Relaxed structures: ZnSnP2

In ZnSnP2, every Zn atom was replaced by Be, Mg or Cd. Each began in the structure of ZnSnP2, and the atoms and the lattice relaxed within its symmetry.

BeSnP2 (I-42d), relaxed in r2SCAN:
{"group": "I-42d", "cell": {"a": 5.408, "c": 10.873}, "sites": [["Be", "4a", 0, 0, 0], ["P", "8d", 0.1987, 0.75, 0.125], ["Sn", "4b", 0, 0, 0.5]]}

MgSnP2 (I-42d), relaxed in r2SCAN:
{"group": "I-42d", "cell": {"a": 5.9, "c": 11.498}, "sites": [["Mg", "4a", 0, 0, 0], ["P", "8d", 0.2463, 0.75, 0.625], ["Sn", "4b", 0, 0, 0.5]]}

CdSnP2 (I-42d), held on the lattice of ZnSnP2, relaxed in r2SCAN:
{"group": "I-42d", "cell": {"a": 5.651, "c": 11.326}, "sites": [["Cd", "4a", 0, 0, 0], ["P", "8d", 0.2464, 0.75, 0.625], ["Sn", "4b", 0, 0, 0.5]]}
